Relaxed structures from a DFT study of Pd on Si's site in Si2ON2 (Cmc21)

They can include metastable forms and reference structures, such as a clean host or a free molecule. Learned potentials proposed many of the starting structures, and made any amorphous part.

A periodic cell (N64O32PdSi63, charge +1, atomic moments summing to 0.8 μB), relaxed in r2SCAN:
160
Lattice="-8.8846 0 9.712 8.8846 0 9.712 -8.8846 11.0019 0" pbc="T T T"
N -6.385 7.547 0.734
Si -1.588 4.677 2.42
Si -6.021 7.408 2.422
Si -7.352 10.142 2.436
Si -2.951 1.947 2.459
O -4.448 7.102 2.661
O -8.927 9.864 2.682
N 1.946 0.645 3.158
N -1.989 0.704 3.173
N -2.535 3.455 3.18
N -6.954 6.173 3.168
N -6.409 8.913 3.175
Si -1.581 0.841 4.839
Si 1.566 0.803 4.839
Si -6.024 3.571 4.823
Si -7.321 6.314 4.845
Si -1.575 6.346 4.844
Si -6.017 9.061 4.849
Si -2.88 3.601 4.857
Si -11.763 9.088 4.854
O -0.002 1.144 5.061
O -4.459 3.908 5.101
O -8.888 6.651 5.099
O -4.45 9.409 5.096
N -6.357 2.037 5.562
N 2.5 2.04 5.586
N -2.473 2.097 5.603
N -6.966 4.791 5.591
N -1.956 4.843 5.605
N -6.377 7.544 5.595
N -2.493 7.588 5.606
N -10.843 10.338 5.601
N -6.957 10.295 5.593
Si -5.935 1.925 7.214
Si -2.806 1.948 7.277
Si 2.86 1.895 7.265
Si -7.347 4.646 7.258
Si 1.564 4.644 7.254
Si -1.57 4.699 7.273
Si -11.744 7.429 7.279
Si -6.015 7.398 7.271
Si -2.868 7.439 7.276
Si -10.46 10.177 7.271
Si -7.323 10.152 7.269
Si -1.579 10.209 7.307
O 4.435 1.58 7.516
O -4.383 1.659 7.516
O -8.913 4.32 7.522
O -0.006 4.351 7.509
O -4.438 7.103 7.525
O -8.894 9.829 7.511
N -6.715 0.55 7.902
N -1.919 0.689 8.032
N 1.934 0.659 8.023
N -6.441 3.369 8.018
N 2.475 3.402 8.015
N -2.464 3.45 8.04
N -6.942 6.144 8.019
N 1.949 6.146 8.016
N -10.819 6.193 8.036
N -1.941 6.203 8.033
N -11.395 8.945 8.03
N -6.401 8.907 8.018
N -2.489 8.95 8.041
Pd -7.554 0.867 9.615
Si -14.878 9.024 9.647
Si -1.568 0.833 9.711
Si 1.57 0.811 9.697
Si -6.003 3.584 9.67
Si -2.852 3.586 9.704
Si 2.826 3.575 9.69
Si 5.928 3.632 9.707
Si -10.468 6.336 9.711
Si -7.324 6.306 9.691
Si -1.581 6.343 9.708
Si 1.548 6.31 9.681
Si -11.758 9.093 9.702
Si -6.03 9.056 9.691
Si -2.889 9.079 9.709
Si 7.139 0.887 9.774
O -4.438 3.919 9.904
O 4.37 4.01 9.931
O -0.007 6.684 9.936
O -13.343 9.429 9.923
O -4.461 9.398 9.937
O 0.004 1.152 9.96
O -8.891 6.638 9.955
O -9.189 1.498 10.333
N 2.505 2.055 10.449
N -6.958 4.785 10.437
N 1.877 4.802 10.444
N -6.385 7.539 10.439
N -15.925 10.164 10.427
N -6.956 10.297 10.445
N -6.261 2.064 10.465
N -2.496 2.077 10.467
N 6.144 2.091 10.467
N -10.858 4.825 10.462
N -1.949 4.835 10.466
N -11.392 7.586 10.461
N -2.504 7.58 10.464
N -10.843 10.331 10.467
N -1.983 10.339 10.466
Si -2.856 1.926 12.144
Si 2.829 1.911 12.132
Si -7.328 4.638 12.114
Si -1.59 4.686 12.141
Si 1.539 4.669 12.126
Si -11.758 7.436 12.137
Si -6.02 7.391 12.111
Si -2.882 7.429 12.136
Si -7.328 10.147 12.116
Si -10.46 10.175 12.138
Si -1.616 10.194 12.141
Si -5.993 1.881 12.159
O -4.423 1.57 12.408
O -8.902 4.33 12.368
O -0.025 4.345 12.394
O -4.449 7.074 12.369
O -8.896 9.812 12.371
O 4.384 1.589 12.469
N -1.92 0.691 12.899
N 1.899 0.664 12.868
N -6.395 3.399 12.875
N -2.514 3.442 12.891
N 2.471 3.429 12.87
N -6.95 6.148 12.86
N -10.829 6.194 12.884
N -1.949 6.197 12.892
N -11.4 8.949 12.896
N -6.386 8.906 12.857
N -2.528 8.944 12.889
Si 1.564 0.801 14.543
Si -7.32 6.299 14.532
Si -6.007 9.033 14.522
Si -1.564 0.841 14.576
Si -6.021 3.556 14.551
Si -2.879 3.586 14.565
Si -1.578 6.338 14.565
Si -11.757 9.096 14.573
O 0.009 1.155 14.845
O -4.455 3.892 14.806
O -8.882 6.654 14.797
O -4.455 9.401 14.811
N -2.492 2.082 15.328
N -6.96 4.79 15.293
N -1.964 4.832 15.321
N -6.364 7.521 15.281
N -2.494 7.584 15.32
N -10.831 10.339 15.343
N -6.978 10.257 15.261
Si -5.994 7.354 16.949
Si -7.293 10.079 16.928
Si -2.886 1.946 16.996
Si -1.596 4.679 16.994
O -4.426 7.064 17.226
O -8.869 9.947 17.288
N -6.392 8.855 17.702
N -1.942 0.723 17.786
N -2.549 3.458 17.755

A periodic cell (N32O16PdSi31, charge -2), relaxed in r2SCAN:
80
Lattice="8.8846 -5.5009 0 -8.8846 -5.5009 0 0 -5.5009 -9.712" pbc="T T T"
Si 2.943 -12.965 -9.651
Si -1.567 -10.155 -9.706
Si 1.606 -10.224 -9.675
Si 2.872 -7.47 -9.701
Pd 1.013 -15.774 -9.57
O -4.454 -12.546 -9.533
O 4.511 -12.433 -9.499
O 0.02 -9.87 -9.462
N -1.968 -11.668 -8.959
N 7.058 -11.591 -8.984
N 6.153 -8.956 -8.97
N -2.467 -8.875 -8.953
N 1.959 -11.722 -8.92
N 2.572 -9.014 -8.93
N -6.123 -8.911 -8.885
N 1.979 -6.357 -8.876
Si 1.58 -11.892 -7.259
Si -1.567 -11.831 -7.296
Si -5.927 -9.1 -7.274
Si 5.956 -9.074 -7.285
Si -2.826 -9.043 -7.274
Si 1.636 -6.36 -7.253
Si -1.516 -6.267 -7.297
Si 2.855 -9.13 -7.238
O -0.009 -12.194 -7.031
O -4.353 -9.387 -6.871
O 4.421 -9.437 -6.904
O 0.032 -6.588 -6.95
N -1.879 -10.297 -6.552
N -2.529 -13.053 -6.542
N 2.489 -13.117 -6.478
N -6.841 -10.364 -6.489
N 1.935 -10.375 -6.494
N 6.951 -10.272 -6.535
N 2.474 -7.642 -6.46
N -2.456 -7.516 -6.546
Si -1.552 -10.172 -4.868
Si -2.855 -7.402 -4.873
Si 6.002 -7.423 -4.862
Si -1.557 -4.654 -4.858
Si 1.592 -10.227 -4.806
Si -6.012 -7.471 -4.832
Si 2.861 -7.482 -4.803
Si 1.609 -4.718 -4.844
O 0.014 -9.88 -4.591
O -4.431 -7.119 -4.611
O 4.435 -7.119 -4.59
O 0.026 -4.367 -4.628
N 1.936 -11.756 -4.098
N -1.972 -11.672 -4.126
N -6.369 -8.982 -4.073
N 2.51 -8.982 -4.057
N -2.47 -8.914 -4.13
N 6.397 -8.923 -4.091
N -1.947 -6.159 -4.1
N 1.95 -6.223 -4.061
Si -2.858 -9.074 -2.458
Si 7.308 -6.343 -2.452
Si -7.35 -6.388 -2.414
Si 1.594 -6.378 -2.381
Si -1.572 -6.32 -2.422
Si -2.904 -3.576 -2.413
Si 2.872 -3.619 -2.405
Si 2.806 -9.152 -2.341
O 8.845 -6.815 -2.288
O -4.425 -9.42 -2.21
O 4.423 -9.442 -2.168
O -0.002 -6.631 -2.191
N 1.808 -10.379 -1.79
N -1.944 -10.329 -1.724
N -6.41 -7.633 -1.657
N -2.516 -7.56 -1.694
N 6.37 -7.562 -1.681
N -1.947 -4.807 -1.666
N 2.514 -7.601 -1.626
N 1.973 -4.866 -1.638
Si -1.555 -9.988 -0.063
O -0.368 -8.87 -0.002
Si -2.9 -7.416 -0.012
Si -2.821 -1.834 -0.002

A periodic cell (N32O16PdSi31, charge +2), relaxed in HSE06:
80
Lattice="8.8846 -5.5009 0 -8.8846 -5.5009 0 0 -5.5009 -9.712" pbc="T T T"
Si -1.567 -10.191 -9.71
Si 7.113 -10.163 -9.707
O 4.48 -12.582 -9.529
O -4.492 -12.53 -9.51
O 0.003 -9.877 -9.455
O -0.27 -15.018 -9.344
N 1.957 -11.708 -8.965
N 6.933 -11.677 -8.955
N -2.482 -8.943 -8.951
N 2.483 -8.942 -8.964
N 1.842 -6.285 -8.995
N -2.647 -14.415 -8.947
N -1.968 -11.689 -8.95
N -6.2 -8.937 -8.949
Si 1.564 -11.863 -7.291
Si -1.565 -11.842 -7.282
Si -2.823 -9.091 -7.272
Si 2.845 -9.103 -7.278
Si 1.532 -6.36 -7.25
Si -1.604 -6.317 -7.273
Si -5.944 -9.129 -7.21
Si 5.966 -9.064 -7.239
O 0.002 -12.214 -7.07
O -4.391 -9.46 -7.005
O 4.406 -9.416 -7.005
O -0.03 -6.645 -7.035
N -6.934 -10.35 -6.553
N -2.514 -13.059 -6.521
N 2.515 -13.101 -6.545
N 1.923 -10.351 -6.537
N -1.889 -10.323 -6.525
N 6.913 -10.31 -6.534
N -2.509 -7.569 -6.532
N 2.475 -7.59 -6.537
Si 1.568 -10.189 -4.864
Si -5.989 -7.457 -4.867
Si -2.865 -7.422 -4.858
Si 2.883 -7.43 -4.87
Si -1.577 -4.671 -4.864
Si 1.556 -4.7 -4.868
Si -1.552 -10.17 -4.848
Si 6.02 -7.413 -4.845
O 0.018 -9.856 -4.565
O -4.439 -7.113 -4.602
O 4.443 -7.101 -4.604
O -0.001 -4.361 -4.641
N -1.937 -11.676 -4.091
N 1.951 -11.714 -4.113
N -6.386 -8.969 -4.13
N 2.528 -8.958 -4.125
N -2.483 -8.928 -4.105
N 6.414 -8.92 -4.102
N -1.956 -6.174 -4.106
N 1.935 -6.21 -4.115
Si 2.965 -9.056 -2.485
Si -7.316 -6.433 -2.47
Si 1.532 -6.371 -2.453
Si 2.867 -3.656 -2.465
Si -2.894 -9.063 -2.449
Si -1.584 -6.342 -2.438
Si 7.302 -6.307 -2.424
Si -2.802 -3.578 -2.434
O -4.453 -9.426 -2.199
O 4.501 -9.358 -2.172
O -0.021 -6.712 -2.196
O 0.009 -12.012 -2.124
N 2.148 -10.435 -1.734
N -2.005 -10.318 -1.664
N -6.432 -7.659 -1.702
N -2.532 -7.564 -1.677
N 2.448 -7.634 -1.672
N 6.458 -7.584 -1.664
N 1.946 -4.882 -1.684
N -1.922 -4.833 -1.671
Si 2.876 -1.981 -0.061
Pd 1.427 -10.068 -0.04
Si -2.916 -7.378 -0.017
Si 2.922 -7.37 -0.047
Si 1.555 -4.704 -0.018
Si -2.828 -1.948 -0.007

A periodic cell (N32O16PdSi31, charge +1, net moment 1 μB), relaxed in HSE06:
80
Lattice="8.8846 -5.5009 0 -8.8846 -5.5009 0 0 -5.5009 -9.712" pbc="T T T"
Si -2.943 -12.864 -9.707
Si -1.558 -10.17 -9.698
Si -2.85 -7.421 -9.704
Si 7.158 -10.103 -9.627
O 4.445 -12.619 -9.537
O -4.513 -12.478 -9.515
O 0.022 -9.876 -9.467
O -0.263 -15.039 -9.088
N 1.941 -11.735 -8.986
N -6.267 -8.982 -8.98
N 2.517 -8.967 -8.985
N 1.794 -6.33 -9.014
N -1.976 -11.667 -8.94
N 6.892 -11.648 -8.931
N -2.464 -8.915 -8.94
N 6.167 -8.893 -8.939
Si 1.561 -11.883 -7.311
Si -1.573 -11.824 -7.274
Si -5.983 -9.148 -7.279
Si -2.847 -9.078 -7.269
Si 2.842 -9.11 -7.293
Si 1.51 -6.366 -7.281
Si -1.622 -6.301 -7.261
Si 5.945 -9.041 -7.237
O -0.007 -12.194 -7.062
O -4.414 -9.446 -7.034
O 4.394 -9.397 -6.95
O -0.054 -6.64 -7.014
N 2.503 -13.126 -6.568
N -6.931 -10.374 -6.562
N 1.925 -10.367 -6.564
N 2.449 -7.602 -6.555
N -2.516 -13.039 -6.507
N -1.906 -10.305 -6.512
N 6.892 -10.291 -6.52
N -2.522 -7.56 -6.516
Si 1.585 -10.217 -4.888
Si -5.996 -7.49 -4.899
Si 2.879 -7.45 -4.893
Si -1.574 -4.653 -4.86
Si 1.567 -4.725 -4.884
Si -1.542 -10.151 -4.84
Si -2.868 -7.41 -4.843
Si 6.025 -7.385 -4.831
O 0.036 -9.86 -4.583
O -4.449 -7.132 -4.605
O 4.438 -7.098 -4.616
O 0.01 -4.372 -4.646
N 1.936 -11.756 -4.165
N 2.552 -8.985 -4.152
N -1.943 -11.642 -4.058
N -6.365 -9.002 -4.143
N -2.449 -8.903 -4.079
N 6.448 -8.884 -4.089
N 1.926 -6.239 -4.126
N -1.975 -6.148 -4.091
Si 2.982 -9.084 -2.503
Si -7.267 -6.44 -2.506
Si 1.537 -6.389 -2.461
Si 2.897 -3.676 -2.476
Si -2.857 -9.053 -2.417
Si -1.591 -6.318 -2.424
Si 7.338 -6.267 -2.39
Si -2.776 -3.538 -2.422
O -4.417 -9.455 -2.208
O 4.531 -9.323 -2.19
O -0.027 -6.695 -2.201
O 0.049 -12.015 -2.136
N 2.233 -10.481 -1.781
N -6.402 -7.679 -1.723
N 2.432 -7.666 -1.695
N -2.54 -7.537 -1.659
N 1.967 -4.899 -1.696
N -1.908 -4.803 -1.661
N -1.916 -10.264 -1.616
N 6.472 -7.544 -1.646
Pd 1.342 -10.15 -0.13
Si 2.865 -1.976 -0.066
Si 2.881 -7.446 -0.049
Si 1.578 -4.722 -0.028

A periodic cell (N32O16PdSi31), relaxed in HSE06:
80
Lattice="8.8846 -5.5009 0 -8.8846 -5.5009 0 0 -5.5009 -9.712" pbc="T T T"
Si -2.962 -12.852 -9.688
Si -1.552 -10.155 -9.684
Si -2.865 -7.408 -9.692
Si 7.192 -10.08 -9.559
O 4.424 -12.651 -9.547
O -4.528 -12.461 -9.508
O 0.034 -9.882 -9.466
N 2.557 -14.51 -8.998
N 1.941 -11.748 -8.996
N 2.531 -8.972 -8.996
N 1.771 -6.321 -9.029
O -0.278 -15.115 -8.895
N -1.987 -11.65 -8.928
N 6.839 -11.634 -8.9
N -2.452 -8.899 -8.923
N 6.15 -8.876 -8.922
Si 1.567 -11.886 -7.32
Si -1.574 -11.808 -7.264
Si -6.013 -9.158 -7.32
Si -2.863 -9.069 -7.259
Si 2.836 -9.099 -7.303
Si 1.489 -6.355 -7.314
Si 5.94 -9.023 -7.222
Si -1.637 -6.288 -7.245
O -0.008 -12.167 -7.061
O -4.432 -9.437 -7.057
O -0.072 -6.634 -6.998
O 4.388 -9.363 -6.929
N 2.497 -13.138 -6.578
N -6.932 -10.384 -6.562
N 1.936 -10.371 -6.576
N 2.43 -7.595 -6.567
N -2.502 -13.025 -6.489
N -1.922 -10.294 -6.493
N 6.863 -10.286 -6.492
N -2.53 -7.556 -6.496
Si 1.605 -10.226 -4.894
Si -6.008 -7.508 -4.91
Si 2.882 -7.462 -4.906
Si 1.575 -4.743 -4.889
Si -1.531 -10.133 -4.825
Si -2.874 -7.404 -4.824
Si 6.037 -7.36 -4.813
Si -1.575 -4.64 -4.846
O 0.052 -9.848 -4.603
O -4.458 -7.15 -4.6
O 4.444 -7.082 -4.633
O 0.015 -4.389 -4.644
N 1.92 -11.779 -4.193
N 2.585 -8.999 -4.173
N -6.353 -9.023 -4.147
N -2.425 -8.883 -4.05
N 6.483 -8.852 -4.072
N 1.925 -6.256 -4.131
N -1.997 -6.129 -4.072
N -1.936 -11.616 -4.029
Si 2.989 -9.125 -2.501
Si -7.213 -6.403 -2.505
Si 1.544 -6.406 -2.463
Si 2.908 -3.683 -2.474
Si -2.836 -9.047 -2.386
Si -1.597 -6.301 -2.409
Si 7.381 -6.239 -2.358
Si -2.751 -3.499 -2.407
O -4.398 -9.468 -2.21
O 4.563 -9.236 -2.202
O -0.032 -6.681 -2.206
O 0.085 -12.005 -2.128
N 2.296 -10.497 -1.822
N -6.398 -7.697 -1.73
N 2.42 -7.684 -1.708
N 1.979 -4.914 -1.702
N -1.868 -10.233 -1.572
N -2.545 -7.519 -1.639
N 6.508 -7.515 -1.62
N -1.902 -4.784 -1.647
Pd 1.265 -10.164 -0.192
Si 2.855 -7.493 -0.057
Si 2.842 -1.955 -0.071
Si 1.596 -4.729 -0.032

A periodic cell (N32O16PdSi31, charge -1, net moment 1 μB), relaxed in HSE06:
80
Lattice="8.8846 -5.5009 0 -8.8846 -5.5009 0 0 -5.5009 -9.712" pbc="T T T"
Si -2.981 -12.857 -9.685
Si -1.552 -10.154 -9.682
Si -2.859 -7.394 -9.693
O 4.45 -12.563 -9.574
O -4.541 -12.464 -9.507
Si 7.209 -10.076 -9.543
O 0.034 -9.88 -9.465
N 2.602 -14.448 -8.997
N 1.943 -11.738 -8.998
N 2.568 -9.006 -9.001
N 1.716 -6.388 -9.022
N -1.993 -11.652 -8.93
N 6.867 -11.641 -8.897
N -2.462 -8.898 -8.928
N 6.126 -8.886 -8.926
O -0.301 -15.104 -8.847
Si -6.002 -9.134 -7.356
Si 1.579 -11.886 -7.324
Si -1.568 -11.809 -7.269
Si -2.863 -9.063 -7.258
Si 2.837 -9.097 -7.306
Si 1.497 -6.351 -7.347
Si 5.935 -9.026 -7.224
Si -1.613 -6.282 -7.241
O -0.003 -12.16 -7.064
O -4.421 -9.423 -7.022
O 4.388 -9.357 -6.907
O -0.06 -6.608 -6.939
N 2.504 -13.126 -6.569
N -6.908 -10.375 -6.58
N 1.938 -10.368 -6.575
N 2.43 -7.595 -6.569
N -2.496 -13.027 -6.492
N -1.914 -10.293 -6.498
N 6.851 -10.287 -6.487
N -2.511 -7.554 -6.494
Si 1.618 -10.226 -4.89
Si -6 -7.504 -4.91
Si 2.878 -7.458 -4.916
Si 1.591 -4.734 -4.915
Si -1.525 -10.135 -4.829
Si -2.86 -7.403 -4.824
Si 6.036 -7.361 -4.817
Si -1.565 -4.638 -4.849
O 0.025 -4.381 -4.661
O 0.057 -9.861 -4.605
O -4.443 -7.155 -4.599
O 4.445 -7.084 -4.641
N 1.941 -11.773 -4.193
N 2.585 -8.987 -4.175
N -6.348 -9.017 -4.146
N 6.49 -8.851 -4.072
N 1.931 -6.243 -4.139
N -1.985 -6.127 -4.068
N -1.951 -11.61 -4.033
N -2.408 -8.881 -4.047
Si 2.979 -9.111 -2.495
Si -7.209 -6.39 -2.502
Si 1.566 -6.392 -2.467
Si 2.908 -3.664 -2.47
Si -2.826 -9.053 -2.382
Si -1.584 -6.304 -2.404
Si 7.387 -6.249 -2.365
Si -2.755 -3.503 -2.408
O 0.078 -12.065 -2.199
O -4.391 -9.465 -2.221
O 4.562 -9.259 -2.216
O -0.017 -6.678 -2.209
N 2.249 -10.465 -1.845
N -6.387 -7.682 -1.725
N 2.471 -7.641 -1.722
N 1.973 -4.894 -1.706
N -1.854 -10.241 -1.568
N -2.537 -7.522 -1.635
N 6.51 -7.52 -1.623
N -1.898 -4.786 -1.647
Pd 1.208 -10.136 -0.23
Si 2.883 -7.48 -0.046
Si 1.605 -4.726 -0.029
Si 2.804 -1.95 -0.043

A periodic cell (N32O16PdSi31, charge -2), relaxed in HSE06:
80
Lattice="8.8846 -5.5009 0 -8.8846 -5.5009 0 0 -5.5009 -9.712" pbc="T T T"
Si -3.002 -12.868 -9.684
Si -1.564 -10.154 -9.679
Si -2.859 -7.378 -9.696
O 4.474 -12.463 -9.615
O -4.557 -12.47 -9.507
Si 7.241 -10.075 -9.535
O 0.025 -9.89 -9.463
N 1.942 -11.743 -8.994
N 2.585 -9.03 -9.002
N -6.161 -8.922 -8.988
N 1.667 -6.435 -9.017
N -2.006 -11.657 -8.931
N 6.901 -11.65 -8.899
N -2.481 -8.896 -8.929
N 6.1 -8.902 -8.939
O -0.332 -15.067 -8.776
Si -5.969 -9.12 -7.373
Si 1.504 -6.342 -7.369
Si 1.587 -11.893 -7.322
Si -1.565 -11.813 -7.274
Si 2.832 -9.097 -7.306
Si -2.858 -9.058 -7.25
Si 5.93 -9.032 -7.235
Si -1.589 -6.273 -7.241
O -0.001 -12.159 -7.065
O -4.399 -9.417 -6.945
O 4.384 -9.353 -6.898
O -0.048 -6.578 -6.889
N 2.503 -13.126 -6.555
N -6.88 -10.371 -6.585
N 1.94 -10.371 -6.57
N 2.426 -7.597 -6.567
N -2.494 -13.031 -6.498
N -1.899 -10.292 -6.505
N 6.835 -10.291 -6.481
N -2.489 -7.55 -6.494
Si 1.629 -10.233 -4.881
Si -5.998 -7.507 -4.905
Si 2.869 -7.459 -4.918
Si 1.602 -4.733 -4.931
Si -1.562 -4.638 -4.852
Si -1.522 -10.141 -4.832
Si -2.851 -7.405 -4.826
Si 6.029 -7.367 -4.824
O 0.029 -4.38 -4.676
O 0.059 -9.879 -4.605
O -4.433 -7.164 -4.601
O 4.441 -7.09 -4.648
N 1.957 -11.775 -4.191
N 2.58 -8.981 -4.172
N -6.349 -9.017 -4.139
N 6.489 -8.853 -4.071
N 1.933 -6.237 -4.139
N -1.981 -6.126 -4.064
N -1.974 -11.607 -4.039
N -2.396 -8.881 -4.046
Si 2.953 -9.112 -2.48
Si -7.226 -6.386 -2.496
Si 1.581 -6.388 -2.462
Si 2.904 -3.654 -2.461
Si -2.819 -9.062 -2.38
Si -1.58 -6.307 -2.4
Si 7.388 -6.263 -2.375
Si -2.772 -3.51 -2.408
O 0.06 -12.152 -2.289
O -4.389 -9.462 -2.228
O 4.548 -9.284 -2.229
O -0.01 -6.672 -2.211
N 2.176 -10.444 -1.871
N -6.388 -7.674 -1.72
N 2.501 -7.617 -1.725
N 1.968 -4.885 -1.702
N -1.843 -10.251 -1.571
N -2.534 -7.527 -1.634
N 6.503 -7.528 -1.628
N -1.907 -4.789 -1.645
Pd 1.099 -10.111 -0.282
Si 2.916 -7.481 -0.03
Si 1.606 -4.734 -0.02
Si 2.768 -1.945 -0.024

A periodic cell (N32O16PdSi31, charge -3, net moment 1 μB), relaxed in HSE06:
80
Lattice="8.8846 -5.5009 0 -8.8846 -5.5009 0 0 -5.5009 -9.712" pbc="T T T"
Si -2.943 -12.937 -9.709
Si -1.589 -10.18 -9.698
O 4.49 -12.421 -9.599
O -4.499 -12.54 -9.513
Si 7.454 -10.151 -9.549
O -0.002 -9.885 -9.482
N -2.649 -14.456 -8.997
N -1.976 -11.695 -8.954
N 1.955 -11.705 -8.989
N 2.546 -8.984 -9.002
N -6.114 -8.895 -8.97
N -2.522 -8.936 -8.953
N 1.768 -6.343 -8.978
N 6.967 -11.724 -8.94
O -0.381 -15.306 -8.324
Si -5.951 -9.088 -7.359
Si 1.611 -11.854 -7.315
Si -1.55 -11.837 -7.292
Si -2.849 -9.062 -7.261
Si 2.853 -9.057 -7.315
Si 5.998 -9.077 -7.298
Si -1.513 -6.265 -7.283
Si 1.538 -6.298 -7.35
O 0.024 -12.13 -7.07
O 4.421 -9.326 -7.01
O -4.387 -9.391 -6.905
O 0.004 -6.629 -6.851
N -6.857 -10.334 -6.551
N 1.968 -10.332 -6.561
N 2.47 -7.563 -6.558
N -2.45 -13.08 -6.522
N 2.513 -13.089 -6.544
N 6.775 -10.362 -6.457
N -1.912 -10.324 -6.53
N -2.433 -7.566 -6.519
Si -1.535 -10.174 -4.855
Si 1.628 -10.193 -4.872
Si -5.997 -7.461 -4.893
Si -2.836 -7.433 -4.859
Si 2.88 -7.423 -4.911
Si 6.036 -7.411 -4.857
Si -1.587 -4.676 -4.856
Si 1.593 -4.69 -4.915
O 4.46 -7.081 -4.666
O 0.004 -4.377 -4.681
O 0.042 -9.873 -4.645
O -4.417 -7.154 -4.626
N 1.969 -11.727 -4.174
N 2.559 -8.929 -4.165
N -1.959 -11.659 -4.084
N -6.386 -8.957 -4.118
N -2.429 -8.925 -4.076
N 6.428 -8.907 -4.082
N -1.955 -6.173 -4.071
N 1.958 -6.189 -4.124
Si 2.859 -9.09 -2.454
Si -7.3 -6.319 -2.478
Si -2.824 -9.108 -2.394
Si -1.569 -6.334 -2.41
Si 1.603 -6.338 -2.448
Si 7.35 -6.313 -2.404
Si -2.856 -3.563 -2.419
Si 2.882 -3.576 -2.445
O 0.015 -12.253 -2.321
O -4.419 -9.409 -2.232
O 4.461 -9.377 -2.222
O 0.012 -6.637 -2.202
N 1.886 -10.302 -1.911
N -6.383 -7.579 -1.711
N -2.493 -7.573 -1.661
N 2.538 -7.554 -1.713
N 6.438 -7.577 -1.663
N -1.952 -4.825 -1.66
N 1.95 -4.821 -1.696
N -1.9 -10.325 -1.615
Pd 0.902 -10.021 -0.157
Si 2.938 -7.456 -0.011
Si 1.591 -4.698 -0.014
Si -2.861 -1.896 0
Si 2.789 -1.895 -0.01

A periodic cell (N32O16PdSi31, charge -4), relaxed in HSE06:
80
Lattice="8.8846 -5.5009 0 -8.8846 -5.5009 0 0 -5.5009 -9.712" pbc="T T T"
Si 7.512 -10.17 -9.67
Si 2.834 -7.411 -9.708
O -4.439 -12.627 -9.581
O 4.453 -12.446 -9.591
O -0.018 -9.877 -9.514
N -2.547 -14.465 -9.013
N -1.959 -11.702 -8.988
N 1.927 -11.706 -8.982
N 6.959 -11.738 -9.042
N 2.536 -9 -8.995
N -6.168 -8.904 -8.959
N -2.545 -8.943 -8.999
N 1.966 -6.316 -8.905
O 8.418 -10.11 -8.122
Si -5.945 -9.089 -7.351
Si -1.315 -6.069 -7.437
Si 1.592 -11.859 -7.307
Si -1.571 -11.831 -7.318
Si 2.862 -9.075 -7.311
Si 6.02 -9.1 -7.33
Si -2.818 -8.997 -7.291
Si 1.618 -6.326 -7.323
O 0.002 -12.14 -7.071
O 4.435 -9.357 -7.076
O -4.367 -9.337 -6.93
O 0.082 -6.713 -6.856
N -2.482 -13.079 -6.557
N -1.915 -10.312 -6.576
N -2.369 -7.51 -6.594
N 2.487 -13.093 -6.533
N -6.817 -10.344 -6.52
N 1.966 -10.342 -6.546
N 2.516 -7.598 -6.517
N 6.728 -10.377 -6.441
Si -2.82 -7.412 -4.959
Si -1.556 -10.173 -4.898
Si 1.609 -10.193 -4.857
Si -6.004 -7.441 -4.885
Si 2.879 -7.437 -4.876
Si 6.024 -7.431 -4.886
Si -1.607 -4.692 -4.87
Si 1.59 -4.686 -4.906
O 0.021 -9.876 -4.667
O -4.414 -7.138 -4.679
O -0.008 -4.384 -4.697
O 4.458 -7.096 -4.633
N -1.958 -11.678 -4.149
N 1.962 -11.715 -4.137
N -6.414 -8.935 -4.11
N -2.465 -8.921 -4.147
N 2.529 -8.932 -4.136
N 6.393 -8.929 -4.1
N -1.953 -6.188 -4.091
N 1.963 -6.183 -4.111
Si -2.848 -9.109 -2.466
Si 7.287 -6.334 -2.453
Si 2.784 -9.109 -2.418
Si -7.367 -6.292 -2.436
Si -1.572 -6.342 -2.44
Si 1.603 -6.328 -2.44
Si -2.923 -3.592 -2.443
Si 2.85 -3.541 -2.441
O -0.044 -12.28 -2.334
O -4.449 -9.349 -2.261
O 4.396 -9.438 -2.223
O 0.012 -6.601 -2.213
N 1.725 -10.252 -1.88
N -1.995 -10.359 -1.709
N -6.424 -7.556 -1.69
N -2.461 -7.6 -1.703
N 6.356 -7.596 -1.717
N 2.526 -7.549 -1.706
N -1.983 -4.837 -1.689
N 1.951 -4.811 -1.691
Pd 0.78 -9.966 -0.037
Si -2.879 -7.473 -0.036
Si 2.899 -7.467 -0.001
Si -1.607 -4.678 -0.018
Si 1.577 -4.697 -0.013
Si -2.891 -1.899 -0.037
